Monoclinic GaAl2N2Sb from first principles

This crystal was built from GaAl2N2P (Cm; itself made from AlN by substitution) by replacing P by Sb.

We optimised the atoms and lattice with plane-wave r2SCAN in VASP, keeping the symmetry. For comparison we relaxed it with PBEsol (Quantum ESPRESSO) and the machine-learned potential PET-MAD-S 1.6.

Computing times, on virtual CPUs of a shared Intel Xeon server
Method | k-points | One run
r2SCAN (VASP) | 12×12×9 | not given
PBEsol (Quantum ESPRESSO) | 12×12×9 | 2.5 min on 16 CPUs
SCAN (VASP) | 12×12×9 | not given
MGGAC (VASP) | 12×12×9 | not given
HSE06 (VASP) | 12×12×8 | not given
PET-MAD-S 1.6 | n/a | under 1 s on 1 CPU
One run is the wall time to compute the 6-atom cell from scratch, at fixed geometry with those k-points, plus any analysis of its bands, orbitals and charges, which differs between methods. HSE06 (VASP) takes its exact exchange from every second k-point along each axis.

The density of states is a broadened average over interpolated bands, and can be 20% or more from the value at the Fermi level itself.

{"space_group": "Cm (No. 8)", "abc_angstrom": [11.917, 3.235, 5.013], "angles": [90, 113.5, 90], "sites": [["N", "2a", 0.8209, 0, 0.0626], ["N", "2a", 0.1801, 0, 0.4046], ["Al", "2a", 0.001, 0, 0.1709], ["Al", "2a", 0.2965, 0, 0.2359], ["Sb", "2a", 0.4979, 0, 0.7258], ["Ga", "2a", 0.7036, 0, 0.6502]]}

Property | Method and value
Formation energy (eV/atom) | r2SCAN gives −0.555, PBEsol gives −0.505, PET-MAD-S 1.6 gives −0.552
Volume per atom (Å³) | r2SCAN gives 14.77, PBEsol gives 14.70, PET-MAD-S 1.6 gives 14.67
Bulk modulus (GPa) | PET-MAD-S 1.6 gives 125
Density of states at E_F (states/eV per atom) | r2SCAN gives 0.14, PBEsol gives 0.17

It has no band gap in r2SCAN. It has none in HSE06 either.

At 0 K, PET-MAD-S 1.6 finds no imaginary vibration in a supercell of 48 atoms.